Relaxed structures: SrPd3P

In SrPd3P, one P atom in 6 was replaced by C or Se. All runs used one cell of 30 atoms, in which the atoms and the lattice relaxed.

SrPd3P (Pm), relaxed in r2SCAN:
{"group": "Pm", "cell": {"a": 4.402, "b": 4.401, "c": 4.878, "beta": 90.0}, "sites": [["P", "1b", 0.5, 0.5, 0.326], ["Pd", "1a", 0.4999, 0, 0.5], ["Pd", "1b", 0.5001, 0.5, 0.8558], ["Pd", "1b", 0, 0.5, 0.5001], ["Sr", "1a", 0, 0, 0.0025]]}

SrPd3P (Pm), relaxed in PBEsol:
{"group": "Pm", "cell": {"a": 4.348, "b": 4.349, "c": 4.864, "beta": 90.03}, "sites": [["P", "1b", 0.5002, 0.5, 0.6758], ["Pd", "1a", 0.5, 0, 0.499], ["Pd", "1b", 0.0001, 0.5, 0.4989], ["Pd", "1b", 0.4998, 0.5, 0.1435], ["Sr", "1a", 0.9999, 0, 0.9985]]}

SrPd3P (Pm), relaxed in r2SCAN+rVV10:
{"group": "Pm", "cell": {"a": 4.371, "b": 4.37, "c": 4.876, "beta": 90.01}, "sites": [["P", "1b", 0.4999, 0.5, 0.3236], ["Pd", "1a", 0.5, 0, 0.5009], ["Pd", "1b", 0.5001, 0.5, 0.8555], ["Pd", "1b", 0, 0.5, 0.5011], ["Sr", "1a", 0, 0, 0.0032]]}

C substituting for P in SrPd3P (Pm), 1 in 6, relaxed in r2SCAN:
30
Lattice="4.3711 4.3571 -4.8388 4.3711 -4.3571 -4.8388 -4.3839 0 -9.6891" pbc="T T T"
Pd 2.461 0.002 -16.9
P 2.043 -2.179 -16.157
P 2.155 2.179 -16.03
Sr 4.286 -0.034 -14.386
Pd 2.111 -2.179 -13.831
Pd 2.172 2.179 -13.714
Pd 6.587 0.071 -12.181
Pd -1.91 -0.002 -12.061
Pd 0.057 -2.179 -11.969
Pd 4.172 -2.179 -11.973
Pd 1.973 -0.098 -11.954
Pd 0.003 2.179 -11.997
C 2.117 -2.179 -11.577
P 2.31 2.179 -11.263
Sr 4.432 0.076 -9.699
Pd 2.19 -2.179 -9.538
Sr -0.085 0.034 -9.547
Pd 2.103 2.179 -8.955
Pd 4.255 -2.179 -7.44
Pd 0.145 -2.179 -7.346
Pd 2.216 -0.071 -7.342
Pd 4.337 2.179 -7.231
Pd -2.398 0.098 -7.116
P 2.088 2.179 -6.458
P 2.23 -2.179 -6.316
Sr 0.061 -0.076 -4.86
Sr 4.4 -0.006 -4.912
Pd 2.213 2.179 -4.148
Pd 2.248 -2.179 -4.044
Sr 0.028 0.006 -0.074

C substituting for P in SrPd3P (Pm), 1 in 6, relaxed in PBEsol:
30
Lattice="4.3229 4.3099 -4.815 4.3229 -4.3099 -4.815 -4.3269 0 -9.6336" pbc="T T T"
Pd 2.419 0.002 -16.813
P 2.024 -2.155 -16.057
P 2.134 2.155 -15.931
Sr 4.236 -0.031 -14.306
Pd 2.095 -2.155 -13.749
Pd 2.148 2.155 -13.635
Pd 6.518 0.067 -12.13
Pd -1.904 -0.002 -11.998
Pd 0.059 -2.155 -11.895
Pd 4.145 -2.155 -11.91
Pd 1.959 -0.094 -11.885
Pd 0.009 2.155 -11.918
C 2.106 -2.155 -11.527
P 2.304 2.155 -11.201
Sr 4.389 0.077 -9.65
Pd 2.17 -2.155 -9.498
Sr -0.087 0.031 -9.491
Pd 2.073 2.155 -8.918
Pd 4.215 -2.155 -7.417
Pd 0.157 -2.155 -7.32
Pd 2.195 -0.067 -7.315
Pd 4.293 2.155 -7.207
Pd -2.364 0.094 -7.07
P 2.08 2.155 -6.418
P 2.217 -2.155 -6.279
Sr 4.348 -0.006 -4.876
Sr 0.066 -0.077 -4.835
Pd 2.2 2.155 -4.129
Pd 2.229 -2.155 -4.024
Sr 0.025 0.006 -0.061

Se substituting for P in SrPd3P (Pm), 1 in 6, relaxed in r2SCAN:
30
Lattice="4.475 4.4246 -4.8527 4.475 -4.4246 -4.8527 -4.4814 0 -9.7109" pbc="T T T"
Pd 2.264 -0.003 -17.003
P 2.295 -2.212 -16.153
P 2.138 2.212 -16.159
Sr 4.514 -0.007 -14.671
Pd 2.234 -2.212 -13.874
Pd 2.27 2.212 -13.883
Pd -0.187 -2.212 -12.2
Pd -2.211 0.003 -12.151
Pd 2.596 0.065 -12.155
Pd -0.001 2.212 -12.186
Pd 6.396 -0.014 -12.062
Pd 4.485 2.212 -12.083
Se 2.112 -2.212 -11.29
P 2.2 2.212 -11.336
Sr 0.039 0.007 -9.818
Sr 4.426 -0.016 -9.584
Pd 2.223 2.212 -9.023
Pd 2.272 -2.212 -8.849
Pd -1.88 -0.065 -7.302
Pd 0.04 2.212 -7.291
Pd 4.448 2.212 -7.302
Pd 4.556 -2.212 -7.214
Pd 1.921 0.014 -7.209
P 2.303 -2.212 -6.475
P 2.262 2.212 -6.467
Sr 4.479 0.012 -4.887
Sr -0.049 0.016 -4.731
Pd 2.171 -2.212 -4.198
Pd 2.232 2.212 -4.171
Sr 0.004 -0.012 -0.034

Se substituting for P in SrPd3P (Pm), 1 in 6, relaxed in PBEsol:
30
Lattice="4.4193 4.3765 -4.8309 4.4193 -4.3765 -4.8309 -4.428 0 -9.6694" pbc="T T T"
Pd 2.222 -0.002 -16.931
P 2.265 -2.188 -16.073
P 2.118 2.188 -16.075
Sr 4.454 -0.007 -14.602
Pd 2.196 -2.188 -13.811
Pd 2.244 2.188 -13.816
Pd -0.174 -2.188 -12.157
Pd -2.197 0.002 -12.1
Pd 2.553 0.053 -12.111
Pd -0.003 2.188 -12.137
Pd 6.331 -0.016 -12.021
Pd 4.431 2.188 -12.031
P 2.171 2.188 -11.282
Se 2.085 -2.188 -11.224
Sr 0.035 0.007 -9.771
Sr 4.372 -0.016 -9.545
Pd 2.198 2.188 -8.986
Pd 2.246 -2.188 -8.816
Pd -1.866 -0.053 -7.28
Pd 0.027 2.188 -7.271
Pd 4.395 2.188 -7.267
Pd 4.498 -2.188 -7.185
Pd 1.911 0.016 -7.19
P 2.273 -2.188 -6.441
P 2.227 2.188 -6.432
Sr 4.423 0.012 -4.853
Sr 4.423 4.364 -4.853
Sr -0.047 0.016 -4.714
Pd 2.142 -2.188 -4.182
Pd 2.202 2.188 -4.154

Se substituting for P in SrPd3P (Pm), 1 in 6, relaxed in r2SCAN+rVV10:
30
Lattice="4.4436 4.3964 -4.8467 4.4436 -4.3964 -4.8467 -4.4514 0 -9.7002" pbc="T T T"
Pd 2.242 -0.002 -16.987
P 2.279 -2.198 -16.12
P 2.126 2.198 -16.127
Sr 4.48 -0.006 -14.656
Pd 2.255 2.198 -13.862
Pd 2.213 -2.198 -13.85
Pd -0.181 -2.198 -12.196
Pd -0.003 2.198 -12.176
Pd -2.202 0.002 -12.141
Pd 6.359 -0.015 -12.055
Pd 2.569 0.06 -12.147
Pd 4.453 2.198 -12.071
Se 2.096 -2.198 -11.261
P 2.181 2.198 -11.312
Sr 0.037 0.006 -9.809
Sr 4.395 -0.016 -9.582
Pd 2.208 2.198 -9.01
Pd 2.258 -2.198 -8.838
Pd -1.875 -0.06 -7.3
Pd 0.035 2.198 -7.288
Pd 4.419 2.198 -7.296
Pd 4.525 -2.198 -7.21
Pd 1.916 0.015 -7.208
P 2.288 -2.198 -6.46
P 2.247 2.198 -6.448
Sr 4.448 0.012 -4.882
Sr -0.048 0.016 -4.735
Pd 2.154 -2.198 -4.193
Pd 2.215 2.198 -4.164
Sr 0.004 -0.012 -0.035
